YSc2InN4 (Imma)

The starting structure is that of ScN (Fm-3m), with 1/4 of the Sc replaced by Y and 1/4 of the Sc replaced by In in one ordered arrangement.

How was it computed?
Structure relaxed by r2SCAN in the program VASP. Also run on that structure: the hybrid HSE06 (VASP). Relaxed separately: PBEsol (VASP) and the machine-learned potential SevenNet-l3i5.

Computing times, on virtual CPUs of a shared Intel Xeon server
Method | k-points | One run
r2SCAN (VASP) | 6×6×6 | 4.2 min on 8 CPUs
PBEsol (VASP) | 6×6×6 | 6.3 min on 2 CPUs
mBEEF (VASP) | 6×6×6 | 4.7 min on 6 CPUs
HSE06 (VASP) | 3×3×3 | 18 min on 16 CPUs
SevenNet-l3i5 | n/a | under 1 s on 1 CPU
One run is the wall time to compute the 16-atom cell from scratch, at fixed geometry with those k-points, plus any analysis of its bands, orbitals and charges, which differs between methods.

Where are the atoms?
data_YSc2InN4
_symmetry_space_group_name_H-M 'Imma'
_symmetry_Int_Tables_number 74
_cell_length_a 6.551
_cell_length_b 6.593
_cell_length_c 9.317
_cell_angle_alpha 90
_cell_angle_beta 90
_cell_angle_gamma 90
loop_
_atom_site_label
_atom_site_fract_x
_atom_site_fract_y
_atom_site_fract_z
N1 0.2424 0.25 0.0053
N2 0 0.0103 0.2425
Sc1 0 0 0
Sc2 0.25 0.25 0.25
Y1 0.25 0.25 0.75
In1 0 0 0.5

Y has 6 N at 2.37 to 2.38 Å; Sc has 6 N at 2.26 to 2.29 Å; In has 6 N at 2.36 to 2.40 Å.

What does the calculation predict?
Property | r2SCAN | HSE06 | PBEsol | SevenNet-l3i5
Band gap (eV) | 1.23 | 1.88 | 0.71 | n/a
Formation energy (eV/atom) | −1.556 | n/a | −1.433 | −1.308
Volume per atom (Å³) | 12.58 | n/a | 12.32 | 12.79
Bulk modulus (GPa) | n/a | n/a | 191 | 173
Harmonic-mean electron mass (m_e) | 0.328 | n/a | 0.261 | n/a
Harmonic-mean hole mass (m_e) | 0.44 | n/a | 0.39 | n/a

In r2SCAN the gap is direct; the valence edge is mainly N p; the conduction edge is mainly Sc d and Y d.

What is known of its stability?
At 0 K, PBEsol finds no imaginary vibration at the zone centre.